Relaxed structures: Pb3SSe2

Films of Pb3SSe2 with (010) faces were cut to different thicknesses. Each has the bulk's composition, and bare surfaces. Indices refer to the conventional cell of the ordered crystal (C2/c). On the cubic axes of the simpler crystal in which S and Se aren't told apart, (010) is of the type {110}. The in-plane lattice was held at the bulk's, and all atoms relaxed.

Pb3SSe2 (C2/c), relaxed in r2SCAN+rVV10:
{"group": "C2/c", "cell": {"a": 7.437, "b": 12.898, "c": 7.44, "beta": 109.5}, "sites": [["Pb", "4d", 0.25, 0.25, 0.5], ["Pb", "8f", 0.2406, 0.0804, 0.0011], ["S", "4e", 0, 0.0858, 0.25], ["Se", "4e", 0, 0.2535, 0.75], ["Se", "4e", 0, 0.4175, 0.25]]}

The (010) surface of Pb3SSe2 (C2/c), 6.4 Å film, relaxed in r2SCAN:
12
Lattice="7.4836 0.0138 0 -2.5085 7.0482 0 0 0 17.3431" pbc="T T F"
Pb 3.231 1.685 6.596
Se 0.617 3.528 6.567
Pb 5.486 5.384 6.596
S 5.613 0.01 6.704
Se 1.871 0.003 8.673
Pb -0.627 1.762 8.672
Se 4.358 3.534 8.67
Pb 1.86 5.293 8.672
S 0.617 3.528 10.639
Pb 2.998 1.853 10.747
Pb -1.765 5.202 10.747
Se 5.613 0.01 10.776

The (010) surface of Pb3SSe2 (C2/c), 6.4 Å film, relaxed in PBEsol:
12
Lattice="7.3956 0.0127 0 -2.4799 6.9633 0 0 0 17.3431" pbc="T T F"
Pb 3.177 1.679 6.613
Se 0.609 3.485 6.586
Pb 5.437 5.303 6.613
S 5.547 0.01 6.727
Se 1.849 0.003 8.67
Pb -0.62 1.741 8.672
Se 4.307 3.491 8.673
Pb 1.838 5.229 8.672
S 0.609 3.485 10.616
Pb 2.979 1.815 10.73
Pb -1.761 5.155 10.73
Se 5.547 0.01 10.758

The (010) surface of Pb3SSe2 (C2/c), 6.4 Å film, relaxed in r2SCAN+rVV10:
12
Lattice="7.4398 0.0139 0 -2.4937 7.0063 0 0 0 17.3431" pbc="T T F"
Pb 3.203 1.683 6.595
Se 0.613 3.507 6.571
Pb 5.462 5.344 6.595
S 5.58 0.01 6.711
Se 1.86 0.003 8.672
Pb -0.623 1.752 8.672
Se 4.333 3.514 8.672
Pb 1.85 5.262 8.672
S 0.613 3.507 10.632
Pb 2.989 1.834 10.748
Pb -1.763 5.179 10.748
Se 5.58 0.01 10.772

The (010) surface of Pb3SSe2 (C2/c), 12.8 Å film, relaxed in r2SCAN:
24
Lattice="7.4836 0.0138 0 -2.5085 7.0482 0 0 0 23.744" pbc="T T F"
Pb 3.17 1.725 6.403
Se 0.617 3.528 6.397
Pb 5.547 5.344 6.403
S 5.613 0.01 6.644
Se 1.871 0.003 8.272
Pb -0.617 1.771 8.337
Se 4.358 3.534 8.262
Pb 1.851 5.284 8.337
Se 5.613 0.01 10.924
Pb 3.09 1.826 10.918
Pb -1.857 5.23 10.918
S 0.617 3.528 11.03
S 4.358 3.534 12.713
Se 1.871 0.003 12.82
Pb 6.832 1.832 12.826
Pb 1.885 5.237 12.826
Pb 3.125 1.778 15.407
Pb 5.592 5.291 15.407
Se 5.613 0.01 15.472
Se 0.617 3.528 15.482
S 1.871 0.003 17.1
Pb -0.572 1.718 17.341
Se 4.358 3.534 17.347
Pb 1.805 5.338 17.341

The (010) surface of Pb3SSe2 (C2/c), 12.8 Å film, relaxed in PBEsol:
24
Lattice="7.3956 0.0127 0 -2.4799 6.9633 0 0 0 23.744" pbc="T T F"
Se 0.609 3.485 6.474
Pb 3.132 1.696 6.573
Pb 5.482 5.286 6.573
S 5.547 0.01 6.718
Pb -0.606 1.757 8.435
Se 4.307 3.491 8.444
Pb 1.824 5.212 8.435
Se 1.849 0.003 8.472
Se 5.547 0.01 10.879
Pb 3.057 1.806 10.948
Pb -1.839 5.164 10.948
S 0.609 3.485 10.955
Pb -0.641 1.799 12.796
S 4.307 3.491 12.789
Pb 1.859 5.17 12.796
Se 1.849 0.003 12.865
Se 5.547 0.01 15.272
Pb 3.092 1.764 15.309
Se 0.609 3.485 15.3
Pb 5.521 5.219 15.309
S 1.849 0.003 17.026
Pb -0.566 1.69 17.171
Pb 1.784 5.28 17.171
Se 4.307 3.491 17.27

The (010) surface of Pb3SSe2 (C2/c), 12.8 Å film, relaxed in r2SCAN+rVV10:
24
Lattice="7.4398 0.0139 0 -2.4937 7.0063 0 0 0 23.744" pbc="T T F"
Pb 3.155 1.708 6.469
Se 0.613 3.507 6.451
Pb 5.511 5.319 6.469
S 5.58 0.01 6.707
Se 4.333 3.514 8.335
Se 1.86 0.003 8.356
Pb -0.609 1.769 8.408
Pb 1.835 5.244 8.408
Se 5.58 0.01 10.92
Pb 3.073 1.815 10.915
Pb -1.847 5.198 10.915
S 0.613 3.507 11.01
S 4.333 3.514 12.734
Se 1.86 0.003 12.824
Pb 6.793 1.822 12.829
Pb 1.873 5.205 12.829
Pb 3.111 1.776 15.336
Pb 5.555 5.251 15.336
Se 5.58 0.01 15.388
Se 0.613 3.507 15.409
S 1.86 0.003 17.037
Pb -0.565 1.701 17.275
Se 4.333 3.514 17.293
Pb 1.791 5.313 17.275

The (010) surface of Pb3SSe2 (C2/c), 19.2 Å film, relaxed in r2SCAN:
36
Lattice="7.4836 0.0138 0 -2.5085 7.0482 0 0 0 30.1448" pbc="T T F"
Se 0.617 3.528 6.371
Pb 3.174 1.709 6.483
Pb 5.543 5.36 6.483
S 5.613 0.01 6.614
Se 1.871 0.003 8.408
Pb -0.612 1.777 8.356
Se 4.358 3.534 8.366
Pb 1.846 5.278 8.356
Se 5.613 0.01 10.774
S 0.617 3.528 10.846
Pb 3.091 1.847 10.861
Pb 5.626 5.222 10.861
Pb 6.831 1.824 12.82
Pb 1.886 5.245 12.82
Se 1.871 0.003 12.859
S 4.358 3.534 12.872
Se 5.613 0.01 15.056
Pb 3.115 1.769 15.072
Se 0.617 3.528 15.089
Pb -1.881 5.286 15.072
S 1.871 0.003 17.273
Pb -0.601 1.714 17.325
Se 4.358 3.534 17.286
Pb 1.835 5.341 17.325
S 5.613 0.01 19.299
Pb 3.138 1.691 19.283
Pb -1.905 5.364 19.283
Se 0.617 3.528 19.37
Se 4.358 3.534 21.737
Se 1.871 0.003 21.778
Pb 6.842 1.761 21.788
Pb 1.875 5.308 21.788
S 0.617 3.528 23.531
Pb 3.055 1.829 23.662
Pb -1.822 5.227 23.662
Se 5.613 0.01 23.774

The (010) surface of Pb3SSe2 (C2/c), 19.2 Å film, relaxed in PBEsol:
36
Lattice="7.3956 0.0127 0 -2.4799 6.9633 0 0 0 30.1448" pbc="T T F"
Se 0.609 3.485 6.483
Pb 3.134 1.681 6.627
Pb 5.48 5.302 6.627
S 5.547 0.01 6.721
Pb -0.602 1.762 8.48
Se 4.307 3.491 8.512
Pb 1.82 5.208 8.48
Se 1.849 0.003 8.575
Se 5.547 0.01 10.816
Pb 3.059 1.824 10.911
S 0.609 3.485 10.866
Pb 5.554 5.158 10.911
Se 1.849 0.003 12.901
Pb 6.75 1.806 12.855
S 4.307 3.491 12.93
Pb 1.863 5.176 12.855
Se 5.547 0.01 15.048
Pb 3.078 1.747 15.072
Se 0.609 3.485 15.097
Pb -1.86 5.222 15.072
S 1.849 0.003 17.215
Se 4.307 3.491 17.244
Pb -0.594 1.688 17.29
Pb 1.812 5.282 17.29
Pb 3.097 1.67 19.234
Pb -1.879 5.3 19.234
S 5.547 0.01 19.279
Se 0.609 3.485 19.329
Se 1.849 0.003 21.633
Se 4.307 3.491 21.57
Pb 6.757 1.732 21.665
Pb 1.856 5.25 21.665
S 0.609 3.485 23.424
Pb 3.022 1.814 23.517
Pb -1.804 5.156 23.517
Se 5.547 0.01 23.662

The (010) surface of Pb3SSe2 (C2/c), 19.2 Å film, relaxed in r2SCAN+rVV10:
36
Lattice="7.4398 0.0139 0 -2.4937 7.0063 0 0 0 30.1448" pbc="T T F"
Se 0.613 3.507 6.427
Pb 3.157 1.693 6.54
Pb 5.509 5.334 6.54
S 5.58 0.01 6.673
Pb -0.605 1.773 8.424
Se 4.333 3.514 8.428
Pb 1.831 5.24 8.424
Se 1.86 0.003 8.483
Se 5.58 0.01 10.798
Pb 3.075 1.834 10.879
S 0.613 3.507 10.856
Pb 5.591 5.193 10.879
Pb 6.79 1.815 12.84
Pb 1.876 5.212 12.84
Se 1.86 0.003 12.876
S 4.333 3.514 12.899
Se 5.58 0.01 15.051
Pb 3.096 1.758 15.072
Se 0.613 3.507 15.093
Pb -1.87 5.255 15.072
S 1.86 0.003 17.246
Pb -0.598 1.702 17.305
Se 4.333 3.514 17.269
Pb 1.824 5.311 17.305
S 5.58 0.01 19.289
Pb 3.118 1.683 19.266
Se 0.613 3.507 19.347
Pb -1.891 5.33 19.266
Se 1.86 0.003 21.716
Pb 6.798 1.744 21.721
Se 4.333 3.514 21.662
Pb 1.868 5.283 21.721
S 0.613 3.507 23.472
Pb 3.036 1.824 23.604
Pb -1.81 5.19 23.604
Se 5.58 0.01 23.718
